Relaxed structures: Mo2SSe2Te

In Mo2SSe2Te, every Mo atom was replaced by Ti, Sn or Re. Each began in the structure of Mo2SSe2Te, and the atoms and the lattice relaxed within its symmetry.

Sn2SSe2Te (P-3m1), held on the lattice of Mo2SSe2Te, relaxed in PBE+D3(BJ) (VASP):
{"group": "P-3m1", "cell": {"a": 3.296, "c": 25.645}, "sites": [["S", "2d", "1/3", "2/3", 0.4543], ["Se", "2d", "1/3", "2/3", 0.3092], ["Se", "2d", "1/3", "2/3", 0.9548], ["Sn", "2d", "1/3", "2/3", 0.1209], ["Sn", "2d", "1/3", "2/3", 0.6096], ["Te", "2d", "1/3", "2/3", 0.7771]]}
